Orthorhombic Be2CdSSe2 from first principles

This crystal was derived from Mg2ZnSSe2 (Cmc21) by replacing Mg by Be, then replacing Zn by Cd.

How was it computed?
Structure relaxed by HSE06 in our DFT code. Also run on that structure: G0W0@r2SCAN (VASP). Relaxed separately: r2SCAN (our DFT code).

Computing times, on virtual CPUs of a shared AMD EPYC server
Method | k-points | One run
HSE06 (our DFT code) | 5×5×4 | 65 s on 4 CPUs
r2SCAN (our DFT code) | 5×5×4 | 75 s on 1 CPU
r2SCAN+rVV10 (VASP) | 5×5×4 | not given
PBE0 (our DFT code) | 3×3×3 | 89 s on 1 CPU
G0W0@r2SCAN (VASP) | 3×3×2 | not given
evGW@r2SCAN (VASP) | 2×2×2 | not given
One run is the wall time to compute the 12-atom cell from scratch, at fixed geometry with those k-points, plus any analysis of its bands, orbitals and charges, which differs between methods. Semilocal runs correct the energies, forces and stresses of PBE0 (our DFT code) for a coarse k-mesh, and a single run's time leaves them out.

The G0W0@r2SCAN gap is rough, as its basis and k-mesh aren't fully converged. The formation energy's elemental references include the S8 molecule.

Where are the atoms?
The crystal is orthorhombic (Cmc21). Its primitive cell in extended XYZ format, in Å:
12
Lattice="5.6214 -3.3043 0 5.6214 3.3043 0 0 0 6.2252" pbc="T T T"
Be 1.862 -1.09 0.027
Be 9.381 1.09 3.139
Be 9.381 -1.09 0.027
Be 1.862 1.09 3.139
S 5.621 1.375 5.761
S 5.621 -1.375 2.649
Cd 5.621 1.113 3.231
Cd 5.621 -1.113 0.118
Se 2.113 -0.959 2.268
Se 9.13 0.959 5.381
Se 9.13 -0.959 2.268
Se 2.113 0.959 5.381

What does the calculation predict?
Property | Method and value
Band gap (eV) | HSE06 gives 3.60, G0W0@r2SCAN gives 4.01, r2SCAN gives 3.11
Formation energy (eV/atom) | HSE06 gives −0.902, r2SCAN gives −0.921
Volume per atom (Å³) | HSE06 gives 19.27, r2SCAN gives 19.37
Harmonic-mean electron mass (m_e) | r2SCAN gives 0.280

In HSE06 the gap is direct. evGW@r2SCAN tends to overestimate gaps. The self-consistent evGW@r2SCAN in the program VASP gives a band gap of 4.34 eV.

What is known of its stability?
At 0 K, HSE06 finds no imaginary vibration at the zone centre.